Relaxed structures: BaN6

In BaN6, a fraction x of the Ba atoms was replaced by Ca. Every composition used one cell of 14 atoms with 2 of these sites, and the atoms and the lattice relaxed.

BaN6 (P21/m), relaxed in r2SCAN+SOC (our DFT code):
{"group": "P2_1/m", "cell": {"a": 5.45, "b": 4.389, "c": 9.633, "beta": 99.26}, "sites": [["Ba", "2e", 0.1722, 0.75, 0.2175], ["N", "2e", 0.1385, 0.75, 0.9032], ["N", "2e", 0.225, 0.25, 0.4188], ["N", "2e", 0.2579, 0.25, 0.5425], ["N", "2e", 0.2912, 0.25, 0.6659], ["N", "2e", 0.3507, 0.75, 0.8922], ["N", "2e", 0.4386, 0.25, 0.1163]]}

BaN6 (P21/m), relaxed in SCAN+rVV10 (VASP):
{"group": "P2_1/m", "cell": {"a": 5.416, "b": 4.339, "c": 9.549, "beta": 99.68}, "sites": [["Ba", "2e", 0.1744, 0.75, 0.2168], ["N", "2e", 0.1362, 0.75, 0.9038], ["N", "2e", 0.2287, 0.25, 0.42], ["N", "2e", 0.2575, 0.25, 0.5452], ["N", "2e", 0.2876, 0.25, 0.6703], ["N", "2e", 0.351, 0.75, 0.8944], ["N", "2e", 0.4354, 0.25, 0.1122]]}

BaN6 (P21/m), relaxed in HSEsol+SOC (our DFT code):
{"group": "P2_1/m", "cell": {"a": 5.41, "b": 4.334, "c": 9.523, "beta": 99.22}, "sites": [["Ba", "2e", 0.1712, 0.75, 0.217], ["N", "2e", 0.1389, 0.75, 0.9033], ["N", "2e", 0.2229, 0.25, 0.4181], ["N", "2e", 0.2573, 0.25, 0.542], ["N", "2e", 0.2919, 0.25, 0.6658], ["N", "2e", 0.3506, 0.75, 0.8913], ["N", "2e", 0.4394, 0.25, 0.1182]]}

BaN6 (P21/m), relaxed in vdW-DF (SIESTA):
{"group": "P2_1/m", "cell": {"a": 5.543, "b": 4.511, "c": 9.923, "beta": 99.69}, "sites": [["Ba", "2e", 0.1743, 0.75, 0.2202], ["N", "2e", 0.1336, 0.75, 0.9056], ["N", "2e", 0.227, 0.25, 0.414], ["N", "2e", 0.256, 0.25, 0.5387], ["N", "2e", 0.2866, 0.25, 0.6633], ["N", "2e", 0.3491, 0.75, 0.8918], ["N", "2e", 0.4367, 0.25, 0.1187]]}

BaCaN12 (Pm), relaxed in PBEsol (our DFT code):
{"group": "Pm", "cell": {"a": 5.415, "b": 4.011, "c": 9.378, "beta": 100.51}, "sites": [["Ba", "1a", 0.8106, 0, 0.7789], ["Ca", "1b", 0.1562, 0.5, 0.2117], ["N", "1a", 0.2502, 0, 0.3944], ["N", "1a", 0.2527, 0, 0.5208], ["N", "1a", 0.2592, 0, 0.6469], ["N", "1a", 0.4475, 0, 0.1358], ["N", "1a", 0.6577, 0, 0.1221], ["N", "1a", 0.8704, 0, 0.1072], ["N", "1b", 0.1272, 0.5, 0.927], ["N", "1b", 0.3356, 0.5, 0.9048], ["N", "1b", 0.5419, 0.5, 0.8853], ["N", "1b", 0.728, 0.5, 0.5753], ["N", "1b", 0.7655, 0.5, 0.4549], ["N", "1b", 0.7972, 0.5, 0.3349]]}

BaCaN12 (Pm), relaxed in r2SCAN+SOC (our DFT code):
{"group": "Pm", "cell": {"a": 5.425, "b": 4.047, "c": 9.475, "beta": 100.78}, "sites": [["Ba", "1a", 0.8083, 0, 0.7776], ["Ca", "1b", 0.1599, 0.5, 0.2132], ["N", "1a", 0.2528, 0, 0.5198], ["N", "1a", 0.2542, 0, 0.6436], ["N", "1a", 0.2563, 0, 0.3959], ["N", "1a", 0.4498, 0, 0.135], ["N", "1a", 0.6592, 0, 0.1226], ["N", "1a", 0.8709, 0, 0.1087], ["N", "1b", 0.1279, 0.5, 0.9276], ["N", "1b", 0.3347, 0.5, 0.9055], ["N", "1b", 0.5398, 0.5, 0.8866], ["N", "1b", 0.7254, 0.5, 0.5729], ["N", "1b", 0.7642, 0.5, 0.4546], ["N", "1b", 0.7965, 0.5, 0.3366]]}

BaCaN12 (Pm), relaxed in SCAN+rVV10 (VASP):
{"group": "Pm", "cell": {"a": 5.372, "b": 3.999, "c": 9.421, "beta": 101.29}, "sites": [["Ba", "1a", 0.8079, 0, 0.7772], ["Ca", "1b", 0.1674, 0.5, 0.2133], ["N", "1a", 0.252, 0, 0.5214], ["N", "1a", 0.2523, 0, 0.6463], ["N", "1a", 0.258, 0, 0.3967], ["N", "1a", 0.4504, 0, 0.1341], ["N", "1a", 0.6628, 0, 0.1221], ["N", "1a", 0.8772, 0, 0.1088], ["N", "1b", 0.1269, 0.5, 0.9279], ["N", "1b", 0.3367, 0.5, 0.9067], ["N", "1b", 0.5453, 0.5, 0.8893], ["N", "1b", 0.7167, 0.5, 0.5711], ["N", "1b", 0.7568, 0.5, 0.452], ["N", "1b", 0.7898, 0.5, 0.333]]}

BaCaN12 (Pm), relaxed in HSEsol+SOC (our DFT code):
{"group": "Pm", "cell": {"a": 5.397, "b": 4.011, "c": 9.353, "beta": 100.51}, "sites": [["Ba", "1a", 0.8109, 0, 0.7788], ["Ca", "1b", 0.156, 0.5, 0.2118], ["N", "1a", 0.2512, 0, 0.3956], ["N", "1a", 0.2535, 0, 0.5207], ["N", "1a", 0.2593, 0, 0.6454], ["N", "1a", 0.4498, 0, 0.1351], ["N", "1a", 0.6583, 0, 0.1224], ["N", "1a", 0.8693, 0, 0.108], ["N", "1b", 0.1294, 0.5, 0.9266], ["N", "1b", 0.3361, 0.5, 0.905], ["N", "1b", 0.5407, 0.5, 0.8861], ["N", "1b", 0.7282, 0.5, 0.5741], ["N", "1b", 0.7635, 0.5, 0.4546], ["N", "1b", 0.794, 0.5, 0.3357]]}

BaCaN12 (Pm), relaxed in vdW-DF (SIESTA):
{"group": "Pm", "cell": {"a": 5.513, "b": 4.17, "c": 9.731, "beta": 101.05}, "sites": [["Ba", "1a", 0.8084, 0, 0.7758], ["Ca", "1b", 0.1625, 0.5, 0.2169], ["N", "1a", 0.251, 0, 0.5181], ["N", "1a", 0.2521, 0, 0.6432], ["N", "1a", 0.258, 0, 0.3932], ["N", "1a", 0.4454, 0, 0.136], ["N", "1a", 0.6589, 0, 0.1229], ["N", "1a", 0.8747, 0, 0.1076], ["N", "1b", 0.1224, 0.5, 0.9292], ["N", "1b", 0.3318, 0.5, 0.9039], ["N", "1b", 0.5395, 0.5, 0.8821], ["N", "1b", 0.729, 0.5, 0.5767], ["N", "1b", 0.7686, 0.5, 0.4572], ["N", "1b", 0.7976, 0.5, 0.3372]]}

CaN6 (P21/m), relaxed in r2SCAN (our DFT code):
{"group": "P2_1/m", "cell": {"a": 5.216, "b": 3.634, "c": 9.716, "beta": 98.3}, "sites": [["Ca", "2e", 0.1814, 0.75, 0.2332], ["N", "2e", 0.1157, 0.75, 0.8818], ["N", "2e", 0.2423, 0.25, 0.6488], ["N", "2e", 0.2488, 0.25, 0.5298], ["N", "2e", 0.261, 0.25, 0.4093], ["N", "2e", 0.338, 0.75, 0.8752], ["N", "2e", 0.4401, 0.25, 0.1299]]}

CaN6 (P21/m), relaxed in r2SCAN+SOC (our DFT code):
{"group": "P2_1/m", "cell": {"a": 5.154, "b": 3.63, "c": 9.866, "beta": 97.01}, "sites": [["Ca", "2e", 0.1812, 0.75, 0.2382], ["N", "2e", 0.1161, 0.75, 0.8745], ["N", "2e", 0.2228, 0.25, 0.4137], ["N", "2e", 0.2575, 0.25, 0.534], ["N", "2e", 0.2909, 0.25, 0.6528], ["N", "2e", 0.3422, 0.75, 0.8721], ["N", "2e", 0.4317, 0.25, 0.1293]]}

CaN6 (P21/m), relaxed in SCAN+rVV10 (VASP):
{"group": "P2_1/m", "cell": {"a": 5.129, "b": 3.619, "c": 9.619, "beta": 97.08}, "sites": [["Ca", "2e", 0.1796, 0.75, 0.2323], ["N", "2e", 0.1151, 0.75, 0.8828], ["N", "2e", 0.2166, 0.25, 0.4133], ["N", "2e", 0.2581, 0.25, 0.5371], ["N", "2e", 0.2978, 0.25, 0.6594], ["N", "2e", 0.3429, 0.75, 0.8792], ["N", "2e", 0.4294, 0.25, 0.1227]]}

CaN6 (P21/m), relaxed in HSEsol+SOC (our DFT code):
{"group": "P2_1/m", "cell": {"a": 5.119, "b": 3.603, "c": 9.819, "beta": 97.09}, "sites": [["Ca", "2e", 0.1834, 0.75, 0.2394], ["N", "2e", 0.1143, 0.75, 0.8713], ["N", "2e", 0.2265, 0.25, 0.4146], ["N", "2e", 0.2574, 0.25, 0.5346], ["N", "2e", 0.2878, 0.25, 0.653], ["N", "2e", 0.3402, 0.75, 0.8698], ["N", "2e", 0.4339, 0.25, 0.1312]]}

CaN6 (P21/m), relaxed in vdW-DF (SIESTA):
{"group": "P2_1/m", "cell": {"a": 5.317, "b": 3.709, "c": 10.157, "beta": 97.2}, "sites": [["Ca", "2e", 0.1853, 0.75, 0.2398], ["N", "2e", 0.1163, 0.75, 0.8729], ["N", "2e", 0.1942, 0.25, 0.4065], ["N", "2e", 0.2639, 0.25, 0.5262], ["N", "2e", 0.3254, 0.25, 0.6446], ["N", "2e", 0.3441, 0.75, 0.8705], ["N", "2e", 0.4277, 0.25, 0.1288]]}
